Relaxed structures: Ta3TiC3Si

One point defect at a time was put into Ta3TiC3Si: C vacancy (next to 4 Ta and 1 Ti); Ti-on-Ta antisite (site 3 of 3). The perfect cell has 24 atoms. Its lattice was held, and the atoms relaxed.

A neutral C vacancy (next to 4 Ta and 1 Ti) in Ta3TiC3Si (Cm), 24-atom cell, relaxed in PBEsol:
23
Lattice="4.9692 -4.5701 -0.3174 -4.9692 -4.5701 0.3174 1.2697 0 -6.8372" pbc="T T T"
Ta 6.175 -4.57 -6.962
Ta 1.172 -6.14 -6.592
Ta 1.172 -3 -6.592
C -0.16 -7.603 -5.886
C -0.143 -4.57 -5.899
C -0.16 -1.537 -5.886
Ti 3.505 -4.57 -5.502
Ti -1.487 -6.094 -5.194
Ti -1.487 -3.046 -5.194
C 2.23 -6.096 -4.697
C 2.23 -3.044 -4.697
C -2.745 -4.57 -4.401
Ta 0.964 -7.63 -4.016
Ta 0.997 -4.57 -3.967
Ta 0.964 -1.51 -4.016
Si 4.201 -4.57 -2.851
Si -0.75 -6.162 -2.458
Si -0.75 -2.978 -2.458
Ta 2.483 -6.084 -1.307
Ta 2.483 -3.057 -1.307
Ta -2.482 -4.57 -0.982
C 1.225 -7.605 -0.589
C 1.225 -1.535 -0.589

A neutral Ti-on-Ta antisite (site 3 of 3) in Ta3TiC3Si (Cm), 24-atom cell, relaxed in PBEsol:
24
Lattice="4.9692 -4.5701 -0.3174 -4.9692 -4.5701 0.3174 1.2697 0 -6.8372" pbc="T T T"
Ta 6.194 -4.57 -6.945
Ta 1.214 -6.088 -6.615
Ta 1.214 -3.052 -6.615
C -0.156 -7.614 -5.873
C -0.15 -4.57 -5.857
C -0.156 -1.526 -5.873
Ti 3.496 -4.57 -5.519
Ti -1.47 -6.085 -5.198
Ti -1.47 -3.055 -5.198
C 2.22 -6.095 -4.713
C 2.22 -3.045 -4.713
C -2.753 -4.57 -4.385
Ta 0.953 -7.614 -4.006
Ta 0.967 -4.57 -3.98
Ta 0.953 -1.526 -4.006
Si 4.169 -4.57 -2.838
Si -0.801 -6.083 -2.513
Si -0.801 -3.058 -2.513
Ta 2.494 -6.103 -1.28
Ta 2.494 -3.037 -1.28
Ti -2.479 -4.57 -0.935
C 1.258 -7.633 -0.59
C 1.242 -4.57 -0.587
C 1.258 -1.508 -0.59
